Trigonal Cu2AlGaO4 from first principles

This crystal was modelled from Cu2InGaO4 (P-3m1; itself made from CuInO2 by substitution) by replacing In by Al, then rearranging the Ga and Al atoms into a pattern of space group P-31m.

VASP relaxed the cell in PBEsol, with PBE PAW potentials (O, Al, Cu, Ga_d), a 520 eV cutoff, Gaussian smearing of 0.02 eV. That geometry also served for the hybrid HSE06 (VASP) and SCAN (GPAW). A copy was also relaxed with the machine-learned potential SevenNet-l3i5.

Computing times, on virtual CPUs of a shared server
Method | k-points | One run
PBEsol (VASP) | 5×5×2 | not given
SCAN (GPAW) | 5×5×2 | 21 min on 4 CPUs
HSE06 (VASP) | 3×3×1 | not given
SevenNet-l3i5 | n/a | 2.2 s on 1 CPU
One run is the wall time to compute the 24-atom cell from scratch, at fixed geometry with those k-points, plus any analysis of its bands, orbitals and charges, which differs between methods.

Property | Method and value
Band gap (eV) | PBEsol gives 1.47, HSE06 gives 2.98, SCAN gives 1.75
Formation energy (eV/atom) | PBEsol gives −1.776, SevenNet-l3i5 gives −1.703
Volume per atom (Å³) | PBEsol gives 10.43, SevenNet-l3i5 gives 10.76
Bulk modulus (GPa) | SevenNet-l3i5 gives 158
Harmonic-mean electron mass (m_e) | PBEsol gives 0.565

In PBEsol the gap is indirect; the valence edge is mainly Cu d.

At 0 K, SevenNet-l3i5 finds no imaginary vibration at the zone centre.

data_Cu2AlGaO4
_symmetry_space_group_name_H-M 'P-31m'
_symmetry_Int_Tables_number 162
_cell_length_a 5.045
_cell_length_b 5.045
_cell_length_c 11.357
_cell_angle_alpha 90
_cell_angle_beta 90
_cell_angle_gamma 120
loop_
_atom_site_label
_atom_site_fract_x
_atom_site_fract_y
_atom_site_fract_z
O1 0 0.3222 0.0884
O2 0 0.3445 0.4141
Cu1 0 0.3332 0.2512
Ga1 0.3333 0.6667 0
Al1 0 0 0
Al2 0.3333 0.6667 0.5
Ga2 0 0 0.5

Al has 6 O at 1.91 to 1.92 Å; Ga has 6 O at 1.98 to 1.99 Å.